C11Si (Cm)

C11Si was modelled from Ge11Si (Cm; itself made from Ge by substitution) by replacing Ge by C.

How was it computed?
We optimised the atoms and lattice with plane-wave PBE, keeping the symmetry. We then ran the hybrid HSE06 on the result. For comparison we relaxed it with the machine-learned potential PET-OMat-S.

Computing times, on virtual CPUs of a shared Intel Xeon (Granite Rapids) server
Method | k-points | One run
PBE | 9×6×4 | 58 s on 1 CPU
r2SCAN | 9×6×4 | 45 s on 1 CPU
HSE06 | 5×3×2 | 54 s on 1 CPU
PET-OMat-S | n/a | under 1 s on 1 CPU
One run is the wall time to compute the 12-atom cell from scratch, at fixed geometry with those k-points, plus any analysis of its bands, orbitals and charges, which differs between methods.

The HSE06 k-mesh misses a band edge, which was reached by a step of 0.22 eV along the PBE bands. The formation energy's elemental references include diamond-cubic C.

Where are the atoms?
The crystal is monoclinic (Cm). Its primitive cell in extended XYZ format, in Å:
12
Lattice="0 -2.6229 0 1.5394 0 -4.3238 6.8841 -1.3115 -0.0153" pbc="T T T"
Si 3.839 -1.311 -4.321
C 8.379 -1.311 -4.325
C 7.637 -2.623 -3.82
C 6.204 -2.623 -4.319
C 5.534 -1.311 -3.732
C 2.891 -2.623 -3.697
C 7.638 -2.623 -2.208
C 6.895 -1.311 -1.62
C 5.408 -1.311 -2.149
C 4.615 -2.623 -1.634
C 3.021 -2.623 -2.2
C 2.269 -1.311 -1.76

Si has 4 C at 1.73 to 1.79 Å.

What is known of its stability?
At 0 K, PBE finds no imaginary vibration at the zone centre. In PBE it is unstable against its elements.

What does the calculation predict?
Property | PBE | HSE06 | PET-OMat-S
Band gap (eV) | 2.06 | 3.14 | n/a
Formation energy (eV/atom) | 0.296 | n/a | 0.291
Volume per atom (Å³) | 6.50 | n/a | 6.49
Bulk modulus (GPa) | n/a | n/a | 352

In PBE the gap is indirect; the valence edge is mainly C p; the conduction edge is mainly C s and C p.